Relaxed structures: LaB6

In LaB6, every La atom was replaced by Ca, Y or Ba. Each began in the structure of LaB6, and the atoms and the lattice relaxed within its symmetry.

LaB6 (Pm-3m), relaxed in AM05 (VASP):
{"group": "Pm-3m", "cell": {"a": 4.13}, "sites": [["B", "6f", 0.1996, 0.5, 0.5], ["La", "1a", 0, 0, 0]]}

LaB6 (Pm-3m), relaxed in MS2 (GPAW):
{"group": "Pm-3m", "cell": {"a": 4.135}, "sites": [["B", "6f", 0.2, 0.5, 0.5], ["La", "1a", 0, 0, 0]]}

LaB6 (Pm-3m), relaxed in optB88-vdW (CP2K):
{"group": "Pm-3m", "cell": {"a": 4.161}, "sites": [["B", "6f", 0.1997, 0.5, 0.5], ["La", "1a", 0, 0, 0]]}

CaB6 (Pm-3m), relaxed in AM05 (VASP):
{"group": "Pm-3m", "cell": {"a": 4.132}, "sites": [["B", "6f", 0.2016, 0.5, 0.5], ["Ca", "1a", 0, 0, 0]]}

YB6 (Pm-3m), relaxed in AM05 (VASP):
{"group": "Pm-3m", "cell": {"a": 4.077}, "sites": [["B", "6f", 0.1988, 0.5, 0.5], ["Y", "1a", 0, 0, 0]]}

YB6 (Pm-3m), relaxed in MS2 (GPAW):
{"group": "Pm-3m", "cell": {"a": 4.08}, "sites": [["B", "6f", 0.199, 0.5, 0.5], ["Y", "1a", 0, 0, 0]]}

YB6 (Pm-3m), relaxed in optB88-vdW (CP2K):
{"group": "Pm-3m", "cell": {"a": 4.092}, "sites": [["B", "6f", 0.1984, 0.5, 0.5], ["Y", "1a", 0, 0, 0]]}

BaB6 (Pm-3m), relaxed in r2SCAN (our DFT code):
{"group": "Pm-3m", "cell": {"a": 4.267}, "sites": [["B", "6f", 0.2057, 0.5, 0.5], ["Ba", "1a", 0, 0, 0]]}

BaB6 (Pm-3m), relaxed in AM05 (VASP):
{"group": "Pm-3m", "cell": {"a": 4.245}, "sites": [["B", "6f", 0.2047, 0.5, 0.5], ["Ba", "1a", 0, 0, 0]]}

BaB6 (Pm-3m), relaxed in MS2 (GPAW):
{"group": "Pm-3m", "cell": {"a": 4.252}, "sites": [["B", "6f", 0.2051, 0.5, 0.5], ["Ba", "1a", 0, 0, 0]]}

CaB6 (Pm-3m), held on the lattice of LaB6, relaxed in r2SCAN (our DFT code):
{"group": "Pm-3m", "cell": {"a": 4.153}, "sites": [["B", "6f", 0.2022, 0.5, 0.5], ["Ca", "1a", 0, 0, 0]]}

CaB6 (Pm-3m), held on the lattice of LaB6, relaxed in PBEsol (our DFT code):
{"group": "Pm-3m", "cell": {"a": 4.13}, "sites": [["B", "6f", 0.2016, 0.5, 0.5], ["Ca", "1a", 0, 0, 0]]}

CaB6 (Pm-3m), held on the lattice of LaB6, relaxed in AM05 (VASP):
{"group": "Pm-3m", "cell": {"a": 4.13}, "sites": [["B", "6f", 0.2016, 0.5, 0.5], ["Ca", "1a", 0, 0, 0]]}

CaB6 (Pm-3m), held on the lattice of LaB6, relaxed in MS2 (GPAW):
{"group": "Pm-3m", "cell": {"a": 4.135}, "sites": [["B", "6f", 0.2019, 0.5, 0.5], ["Ca", "1a", 0, 0, 0]]}
